Relaxed structures: Pt3IrSi4

A uniaxial stress strained Pt3IrSi4 along [001]. Positive strain is tensile. Indices refer to the conventional cell of the ordered crystal (Cm). The atoms and the rest of the lattice relaxed, so that the only stress is the imposed one.

Pt3IrSi4 (Cm), -0.5% uniaxial strain along [001], relaxed in r2SCAN (VASP):
{"group": "Cm", "cell": {"a": 11.044, "b": 7.198, "c": 5.959, "beta": 90.02}, "sites": [["Ir", "2a", 0.1284, 0, 0.3019], ["Ir", "2a", 0.3743, 0.5, 0.196], ["Pt", "2a", 0.1249, 0.5, 0.3053], ["Pt", "2a", 0.3789, 0, 0.1967], ["Pt", "4b", 0.1224, 0.2496, 0.6944], ["Pt", "4b", 0.3724, 0.2495, 0.8056], ["Si", "2a", 0.0358, 0.5, 0.916], ["Si", "2a", 0.0369, 0, 0.9262], ["Si", "2a", 0.2845, 0, 0.5801], ["Si", "2a", 0.2886, 0.5, 0.5773], ["Si", "4b", 0.2145, 0.2498, 0.0866], ["Si", "4b", 0.4644, 0.2577, 0.4137]]}

Pt3IrSi4 (Cm), -0.5% uniaxial strain along [001], relaxed in PBEsol (VASP):
{"group": "Cm", "cell": {"a": 10.98, "b": 7.192, "c": 5.926, "beta": 90.02}, "sites": [["Ir", "2a", 0.127, 0, 0.3036], ["Ir", "2a", 0.3726, 0.5, 0.1942], ["Pt", "2a", 0.1229, 0.5, 0.3073], ["Pt", "2a", 0.3772, 0, 0.1948], ["Pt", "4b", 0.1241, 0.2498, 0.6928], ["Pt", "4b", 0.3741, 0.2497, 0.8071], ["Si", "2a", 0.036, 0.5, 0.9142], ["Si", "2a", 0.037, 0, 0.9242], ["Si", "2a", 0.2849, 0, 0.5819], ["Si", "2a", 0.2884, 0.5, 0.5792], ["Si", "4b", 0.2144, 0.2501, 0.0884], ["Si", "4b", 0.4643, 0.2575, 0.4119]]}

Pt3IrSi4 (Cm), -1% uniaxial strain along [001], relaxed in r2SCAN (VASP):
{"group": "Cm", "cell": {"a": 11.052, "b": 7.215, "c": 5.929, "beta": 90.02}, "sites": [["Ir", "2a", 0.1284, 0, 0.3022], ["Ir", "2a", 0.3743, 0.5, 0.1957], ["Pt", "2a", 0.1249, 0.5, 0.3055], ["Pt", "2a", 0.3788, 0, 0.1964], ["Pt", "4b", 0.1224, 0.2497, 0.6942], ["Pt", "4b", 0.3725, 0.2495, 0.8057], ["Si", "2a", 0.036, 0.5, 0.9154], ["Si", "2a", 0.0371, 0, 0.9255], ["Si", "2a", 0.2847, 0, 0.5808], ["Si", "2a", 0.2888, 0.5, 0.5781], ["Si", "4b", 0.2144, 0.2498, 0.0873], ["Si", "4b", 0.4643, 0.2577, 0.413]]}

Pt3IrSi4 (Cm), -1% uniaxial strain along [001], relaxed in PBEsol (VASP):
{"group": "Cm", "cell": {"a": 10.985, "b": 7.212, "c": 5.896, "beta": 90.02}, "sites": [["Ir", "2a", 0.1269, 0, 0.3038], ["Ir", "2a", 0.3725, 0.5, 0.194], ["Pt", "2a", 0.1228, 0.5, 0.3075], ["Pt", "2a", 0.3771, 0, 0.1946], ["Pt", "4b", 0.1242, 0.2498, 0.6927], ["Pt", "4b", 0.3742, 0.2496, 0.8073], ["Si", "2a", 0.0362, 0.5, 0.9135], ["Si", "2a", 0.0371, 0, 0.9234], ["Si", "2a", 0.2851, 0, 0.5827], ["Si", "2a", 0.2885, 0.5, 0.58], ["Si", "4b", 0.2143, 0.25, 0.0892], ["Si", "4b", 0.4642, 0.2575, 0.4111]]}

Pt3IrSi4 (Cm), -1.5% uniaxial strain along [001], relaxed in r2SCAN (VASP):
{"group": "Cm", "cell": {"a": 11.06, "b": 7.234, "c": 5.899, "beta": 90.02}, "sites": [["Ir", "2a", 0.1283, 0, 0.3025], ["Ir", "2a", 0.3742, 0.5, 0.1955], ["Pt", "2a", 0.1249, 0.5, 0.3057], ["Pt", "2a", 0.3788, 0, 0.1962], ["Pt", "4b", 0.1225, 0.2497, 0.6941], ["Pt", "4b", 0.3725, 0.2494, 0.8059], ["Si", "2a", 0.0363, 0.5, 0.9147], ["Si", "2a", 0.0372, 0, 0.9247], ["Si", "2a", 0.2848, 0, 0.5814], ["Si", "2a", 0.289, 0.5, 0.5788], ["Si", "4b", 0.2142, 0.2497, 0.088], ["Si", "4b", 0.4641, 0.2577, 0.4123]]}

Pt3IrSi4 (Cm), -1.5% uniaxial strain along [001], relaxed in PBEsol (VASP):
{"group": "Cm", "cell": {"a": 10.991, "b": 7.233, "c": 5.866, "beta": 90.02}, "sites": [["Ir", "2a", 0.1268, 0, 0.304], ["Ir", "2a", 0.3724, 0.5, 0.1938], ["Pt", "2a", 0.1228, 0.5, 0.3076], ["Pt", "2a", 0.3771, 0, 0.1944], ["Pt", "4b", 0.1243, 0.2498, 0.6925], ["Pt", "4b", 0.3743, 0.2496, 0.8074], ["Si", "2a", 0.0364, 0.5, 0.9127], ["Si", "2a", 0.0372, 0, 0.9225], ["Si", "2a", 0.2852, 0, 0.5835], ["Si", "2a", 0.2887, 0.5, 0.581], ["Si", "4b", 0.2141, 0.25, 0.09], ["Si", "4b", 0.464, 0.2575, 0.4103]]}

Pt3IrSi4 (Cm), -1.5% uniaxial strain along [001], other dimensions held, relaxed in r2SCAN (VASP):
{"group": "Cm", "cell": {"a": 11.035, "b": 7.18, "c": 5.899, "beta": 90.02}, "sites": [["Ir", "2a", 0.1278, 0, 0.3028], ["Ir", "2a", 0.3737, 0.5, 0.1951], ["Pt", "2a", 0.1243, 0.5, 0.3062], ["Pt", "2a", 0.3782, 0, 0.1958], ["Pt", "4b", 0.1231, 0.2498, 0.6939], ["Pt", "4b", 0.3731, 0.2494, 0.806], ["Si", "2a", 0.0363, 0.5, 0.9156], ["Si", "2a", 0.0373, 0, 0.9253], ["Si", "2a", 0.285, 0, 0.5806], ["Si", "2a", 0.2889, 0.5, 0.5781], ["Si", "4b", 0.2141, 0.2499, 0.0871], ["Si", "4b", 0.464, 0.2576, 0.4132]]}

Pt3IrSi4 (Cm), -1.5% uniaxial strain along [001], other dimensions held, relaxed in PBEsol (VASP):
{"group": "Cm", "cell": {"a": 10.973, "b": 7.173, "c": 5.866, "beta": 90.02}, "sites": [["Ir", "2a", 0.1264, 0, 0.3044], ["Ir", "2a", 0.372, 0.5, 0.1934], ["Pt", "2a", 0.1223, 0.5, 0.3082], ["Pt", "2a", 0.3766, 0, 0.1939], ["Pt", "4b", 0.1248, 0.2499, 0.6924], ["Pt", "4b", 0.3748, 0.2496, 0.8076], ["Si", "2a", 0.0365, 0.5, 0.9138], ["Si", "2a", 0.0373, 0, 0.9233], ["Si", "2a", 0.2854, 0, 0.5824], ["Si", "2a", 0.2887, 0.5, 0.58], ["Si", "4b", 0.2139, 0.2501, 0.0889], ["Si", "4b", 0.4639, 0.2574, 0.4114]]}
